Relaxed structures: CaO

Biaxial strain was applied to CaO in the (001) plane. Positive strain is tensile. The atoms and the rest of the lattice relaxed, so that the only stress is the imposed one.

CaO (Fm-3m), +1.2% biaxial strain in the (001) plane, relaxed in PBEsol (VASP):
{"group": "I4/mmm", "cell": {"a": 3.418, "c": 4.747}, "sites": [["Ca", "2a", 0, 0, 0], ["O", "2b", 0, 0, 0.5]]}

CaO (Fm-3m), +1.2% biaxial strain in the (001) plane, relaxed in PBE (GPAW):
{"group": "I4/mmm", "cell": {"a": 3.463, "c": 4.807}, "sites": [["Ca", "2a", 0, 0, 0], ["O", "2b", 0, 0, 0.5]]}

CaO (Fm-3m), +1.2% biaxial strain in the (001) plane, relaxed in r2SCAN (VASP):
{"group": "I4/mmm", "cell": {"a": 3.441, "c": 4.78}, "sites": [["Ca", "2a", 0, 0, 0], ["O", "2b", 0, 0, 0.5]]}

CaO (Fm-3m), +2.4% biaxial strain in the (001) plane, relaxed in PBEsol (VASP):
{"group": "I4/mmm", "cell": {"a": 3.458, "c": 4.72}, "sites": [["Ca", "2a", 0, 0, 0], ["O", "2b", 0, 0, 0.5]]}

CaO (Fm-3m), +2.4% biaxial strain in the (001) plane, relaxed in PBE (GPAW):
{"group": "I4/mmm", "cell": {"a": 3.504, "c": 4.776}, "sites": [["Ca", "2a", 0, 0, 0], ["O", "2b", 0, 0, 0.5]]}

CaO (Fm-3m), +2.4% biaxial strain in the (001) plane, relaxed in r2SCAN (VASP):
{"group": "I4/mmm", "cell": {"a": 3.482, "c": 4.754}, "sites": [["Ca", "2a", 0, 0, 0], ["O", "2b", 0, 0, 0.5]]}

CaO (Fm-3m), +3.6% biaxial strain in the (001) plane, relaxed in PBEsol (VASP):
{"group": "I4/mmm", "cell": {"a": 3.499, "c": 4.695}, "sites": [["Ca", "2a", 0, 0, 0], ["O", "2b", 0, 0, 0.5]]}

CaO (Fm-3m), +3.6% biaxial strain in the (001) plane, relaxed in PBE (GPAW):
{"group": "I4/mmm", "cell": {"a": 3.545, "c": 4.748}, "sites": [["Ca", "2a", 0, 0, 0], ["O", "2b", 0, 0, 0.5]]}

CaO (Fm-3m), +3.6% biaxial strain in the (001) plane, relaxed in r2SCAN (VASP):
{"group": "I4/mmm", "cell": {"a": 3.522, "c": 4.729}, "sites": [["Ca", "2a", 0, 0, 0], ["O", "2b", 0, 0, 0.5]]}

CaO (Fm-3m), +3.6% biaxial strain in the (001) plane, other dimensions held, relaxed in PBEsol (VASP):
{"group": "I4/mmm", "cell": {"a": 3.499, "c": 4.776}, "sites": [["Ca", "2a", 0, 0, 0], ["O", "2b", 0, 0, 0.5]]}

CaO (Fm-3m), +3.6% biaxial strain in the (001) plane, other dimensions held, relaxed in PBE (GPAW):
{"group": "I4/mmm", "cell": {"a": 3.545, "c": 4.839}, "sites": [["Ca", "2a", 0, 0, 0], ["O", "2b", 0, 0, 0.5]]}

CaO (Fm-3m), +3.6% biaxial strain in the (001) plane, other dimensions held, relaxed in r2SCAN (VASP):
{"group": "I4/mmm", "cell": {"a": 3.522, "c": 4.808}, "sites": [["Ca", "2a", 0, 0, 0], ["O", "2b", 0, 0, 0.5]]}
